Trigonal Hf2AuC from first principles

Hf2AuC was built from Nb2AuC (R3m) by replacing Nb by Hf.

Method
The geometry is from r2SCAN (our DFT code, 500 eV cutoff) under symmetry constraints. Values from PBEsol (our DFT code) follow a separate relaxation.

Computing times, on virtual CPUs of a shared AMD EPYC server
Method | k-points | One run
r2SCAN (our DFT code) | 14×14×14 | 2.7 min on 1 CPU
PBEsol (our DFT code) | 14×14×14 | 84 s on 1 CPU
r2SCAN+SOC (our DFT code) | 14×14×14 | 2.5 min on 2 CPUs
HSE06 (our DFT code) | 11×11×11 | 72 s on 8 CPUs
HSE12s (our DFT code) | 11×11×11 | 70 s on 8 CPUs
One run is the wall time to compute the 4-atom cell from scratch, at fixed geometry with those k-points, plus any analysis of its bands, orbitals and charges, which differs between methods.

The formation energy's elemental references include diamond-cubic C. The plasma energy is the unscreened one, from the bands' slopes on the Fermi surface, which was sampled on a fine grid of its own, and not on the k-mesh. It is not the plasmon's energy, which is shifted by transitions between bands. Among metals that have been measured, Drude fits to optical data mostly come within 10% of such values for simple and noble metals. They are up to about 40% lower for transition metals and their compounds, and lower still for strongly correlated ones. The mean over directions is a root mean square, and can be far from the value in any one direction: here the values in the basal plane and along c differ by a factor of up to 1.6. Spin-orbit coupling can matter with Au and Hf: in tests on metals with 5d elements, it lowered the plasma energy by 5% typically and 17% at most. The product ρλ of resistivity and mean free path follows from the Fermi surface alone, which was sampled on a fine grid of its own, and not on the k-mesh. It assumes one mean free path λ for all electrons, and gives neither ρ nor λ by itself. The smaller it is, the less resistivity a thin film's or wire's surfaces add. As a guide to real films it is rough: among metals that have been measured, fits to resistivity against thickness match it for some, and are larger for most, at times tenfold. The mean over directions is a harmonic one, and can be far from the value in any one direction: here the values in the basal plane and along c differ by a factor of up to 2.2. Spin-orbit coupling can matter with Au and Hf: in tests on W and Pt, it raised ρλ by 10 to 25%.

Properties
Property | r2SCAN | PBEsol
Formation energy (eV/atom) | −0.769 | −0.715
Volume per atom (Å³) | 16.37 | 15.99
Drude plasma energy (mean over directions), in eV | 4.33 | 4.57
Resistivity times mean free path, ρλ (mean over directions), in 10⁻¹⁶ Ω m² | 9.96 | 9.36

It has no band gap in r2SCAN. It has none in HSE06 or HSE12s either.

Stability
At 0 K, PBEsol finds an imaginary vibration in a supercell of 500 atoms, which may only come from too few k-points, though PBEsol in the program VASP finds no imaginary vibration at the zone centre.

Structure
The crystal is trigonal (R3m). Its primitive cell in extended XYZ format, in Å:
4
Lattice="3.2744 0 0 -1.6372 -2.8357 0 0 1.8905 -7.0504" pbc="T T T"
C 1.637 0.945 -5.873
Hf 0 0 -0.056
Hf 0 0 -4.56
Au 0 -1.89 -2.304